Trigonal K5Cl4I from first principles

The starting structure is that of K5Cl4Br (R-3m), with Br replaced by I.

The geometry is from PBEsol (VASP, 450 eV cutoff) under symmetry constraints. Single-point runs followed with the hybrid HSE06 (VASP) and LAK (VASP). Values from the machine-learned potential PET-OMat-S follow a separate relaxation.

Computing times, on virtual CPUs of a shared Intel Xeon server
Method | k-points | One run
PBEsol (VASP) | 7×7×7 | 5.3 min on 1 CPU
LAK (VASP) | 7×7×7 | 17 min on 4 CPUs
HSE06 (VASP) | 4×4×4 | 11 min on 16 CPUs
PET-OMat-S | n/a | under 1 s on 1 CPU
One run is the wall time to compute the 10-atom cell from scratch, at fixed geometry with those k-points, plus any analysis of its bands, orbitals and charges, which differs between methods.

Spin-orbit coupling is left out of the properties listed below, though the crystal holds I. The formation energy's elemental references include the I2 molecule.

Property | Method and value
Band gap (eV) | PBEsol gives 3.53, HSE06 gives 4.72, LAK gives 3.98
Formation energy (eV/atom) | PBEsol gives −1.901, PET-OMat-S gives −1.990
Volume per atom (Å³) | PBEsol gives 32.74, PET-OMat-S gives 35.02
Mean static permittivity | PBEsol gives 5.4
Bulk modulus (GPa) | PBEsol gives 17, PET-OMat-S gives 14
Harmonic-mean electron mass (m_e) | PBEsol gives 0.417

In PBEsol the gap is direct; the valence edge is mainly I p.

At 0 K, PBEsol finds no imaginary vibration at the zone centre.

The crystal is trigonal (R-3m). Its primitive cell in JSON:
{"lattice_angstrom": [[-4.5153, 0.0, 0.0], [2.2576, -3.9103, 0.0], [2.2576, 1.3034, 18.5444]], "species": ["Cl", "Cl", "Cl", "Cl", "K", "K", "K", "K", "K", "I"], "fractional": [[0.19, 0.595, 0.7851], [0.3967, 0.1983, 0.595], [0.6033, 0.8017, 0.405], [0.81, 0.405, 0.2149], [0.2067, 0.1033, 0.31], [0.7933, 0.8967, 0.69], [0.0, 0.5, 0.5], [0.4132, 0.7066, 0.1197], [0.5868, 0.2934, 0.8803], [0.0, 0.0, 0.0]]}